Crystal record: Ta10NiIr (P-1)

This crystal was modelled from Ta5Ir (C2/m) by replacing 50% of the Ir by Ni in an ordered pattern.

We optimised the atoms and lattice with plane-wave r2SCAN, keeping the symmetry. For comparison we relaxed it with the hybrid HSE06 and PBEsol.

Computing times, on virtual CPUs of a shared AMD EPYC server
Method | k-points | One run
r2SCAN | 7×6×6 | 3 min on 2 CPUs
PBEsol | 7×6×6 | 3.4 min on 1 CPU
r2SCAN (second run) | 7×6×6 | 2.1 min on 2 CPUs
HSE06 | 7×6×6 | 2.1 min on 12 CPUs
One run is the wall time to compute the 12-atom cell from scratch, at fixed geometry with those k-points, plus any analysis of its bands, orbitals and charges, which differs between methods.

The properties listed below are for a state with no moment on Ni. HSE06 tends to make a metal's bands too wide and its moments too large, so a GGA is often nearer to measurement. The density of states is a broadened average over interpolated bands, and can be 20% or more from the value at the Fermi level itself.

Property | Method and value
Formation energy (eV/atom) | r2SCAN gives −0.171, HSE06 gives −0.199, PBEsol gives −0.157
Volume per atom (Å³) | r2SCAN gives 17.06, HSE06 gives 17.06, PBEsol gives 16.75
Bulk modulus (GPa) | PBEsol gives 226
Density of states within 0.4 eV of E_F (states/eV per atom) | r2SCAN gives 0.72, HSE06 gives 0.58, PBEsol gives 0.75

It has no band gap in r2SCAN, and the states at the Fermi level are mainly Ta d. It has none in HSE06 either.

At 0 K, r2SCAN finds no imaginary vibration at the zone centre, though the machine-learned potential PET-OMat-S finds it unstable, with imaginary vibration at the zone centre (down to 27i cm⁻¹).

The crystal is triclinic (P-1). Its primitive cell in POSCAR format:
Ta10NiIr
1.0
5.1272 1.6561 0.016
0.0025 6.6166 0.0009
3.0694 -1.6522 6.0443
Ta Ni Ir
10 1 1
Direct
0.9986 0.0003 0.0015
0.0014 0.4997 0.9985
0.5003 0.9192 0.1723
0.5011 0.4164 0.171
0.4989 0.0836 0.829
0.4997 0.5808 0.8277
0.0082 0.1649 0.6655
0.0063 0.6642 0.6649
0.9937 0.8358 0.3351
0.9918 0.3351 0.3345
0.5 0.25 0.5
0.5 0.75 0.5